InGa4As3Sb2 (R3m)

The starting structure is that of GaAs (F-43m), with 1/5 of the Ga replaced by In and 2/5 of the As replaced by Sb in one ordered arrangement.

We optimised the atoms and lattice with plane-wave r2SCAN in VASP, keeping the symmetry. For comparison we relaxed it with PBEsol (VASP) and the machine-learned potential PET-OMat-S.

Computing times, on virtual CPUs of a shared AMD EPYC server
Method | k-points | One run
r2SCAN (VASP) | 9×9×9 | 4.3 min on 8 CPUs
PBEsol (VASP) | 9×9×9 | 3 min on 4 CPUs
r2SCAN+rVV10 (VASP) | 9×9×9 | 34 min on 2 CPUs
PET-OMat-S | n/a | under 1 s on 1 CPU
One run is the wall time to compute the 10-atom cell from scratch, at fixed geometry with those k-points, plus any analysis of its bands, orbitals and charges, which differs between methods.

The density of states is a broadened average over interpolated bands, and can be 20% or more from the value at the Fermi level itself.

The crystal is trigonal (R3m). Its primitive cell in extended XYZ format, in Å:
10
Lattice="-4.2069 0 0 2.1035 -3.6433 0 2.1035 1.2144 17.1905" pbc="T T T"
Ga 0 -2.429 17.142
Ga 2.103 -1.214 13.553
Ga 0 0 10.351
Ga -2.103 -1.214 3.554
As 2.103 -1.214 11.099
As 0 0 7.898
As 0 -2.429 4.304
In 0 -2.429 6.953
Sb 0 -2.429 14.5
Sb -2.103 -1.214 0.896

At 0 K, PET-OMat-S finds no imaginary vibration in a supercell of 40 atoms.

Method | Formation energy (eV/atom) | Volume per atom (Å³) | Bulk modulus (GPa) | Density of states at E_F (states/eV per atom)
r2SCAN | −0.320 | 26.35 | n/a | 0.02
PBEsol | −0.184 | 26.15 | n/a | 0.03
PET-OMat-S | −0.209 | 27.47 | 50 | n/a

It has no band gap in r2SCAN, and the states at the Fermi level are mainly Sb p and Ga p.